Relaxed structures: Sn2AsBr

Biaxial strain was applied to Sn2AsBr in the (010) plane. Positive strain is tensile. Indices refer to the conventional cell of the ordered crystal (Pmn21). The atoms and the rest of the lattice relaxed, so that the only stress is the imposed one.

Sn2AsBr (Pmn21), -2% biaxial strain in the (010) plane, relaxed in rev-vdW-DF2 (VASP):
{"group": "Pmn2_1", "cell": {"a": 4.097, "b": 11.662, "c": 4.772}, "sites": [["As", "2a", 0, 0.6052, 0.5093], ["Br", "2a", 0, 0.1017, 0.9927], ["Sn", "2a", 0, 0.379, 0.6438], ["Sn", "2a", 0, 0.7993, 0.8541]]}

Sn2AsBr (Pmn21), -1% biaxial strain in the (010) plane, relaxed in rev-vdW-DF2 (VASP):
{"group": "Pmn2_1", "cell": {"a": 4.139, "b": 11.586, "c": 4.821}, "sites": [["As", "2a", 0, 0.6051, 0.5053], ["Br", "2a", 0, 0.1017, 0.9977], ["Sn", "2a", 0, 0.3782, 0.6458], ["Sn", "2a", 0, 0.7989, 0.8512]]}

Sn2AsBr (Pmn21), +1% biaxial strain in the (010) plane, relaxed in rev-vdW-DF2 (VASP):
{"group": "Pmn2_1", "cell": {"a": 4.223, "b": 11.444, "c": 4.919}, "sites": [["As", "2a", 0, 0.605, 0.4972], ["Br", "2a", 0, 0.1013, 0.0082], ["Sn", "2a", 0, 0.3768, 0.649], ["Sn", "2a", 0, 0.7979, 0.8456]]}

Sn2AsBr (Pmn21), +2% biaxial strain in the (010) plane, relaxed in rev-vdW-DF2 (VASP) (doubtful):
{"group": "Pmn2_1", "cell": {"a": 4.265, "b": 11.373, "c": 4.967}, "sites": [["As", "2a", 0, 0.6049, 0.4933], ["Br", "2a", 0, 0.1009, 0.0136], ["Sn", "2a", 0, 0.376, 0.6504], ["Sn", "2a", 0, 0.7973, 0.8427]]}

Sn2AsBr (Pmn21), +2% biaxial strain in the (010) plane, other dimensions held, relaxed in rev-vdW-DF2 (VASP):
{"group": "Pmn2_1", "cell": {"a": 4.265, "b": 11.511, "c": 4.967}, "sites": [["As", "2a", 0, 0.604, 0.4941], ["Br", "2a", 0, 0.103, 0.0145], ["Sn", "2a", 0, 0.3773, 0.6506], ["Sn", "2a", 0, 0.7952, 0.8407]]}
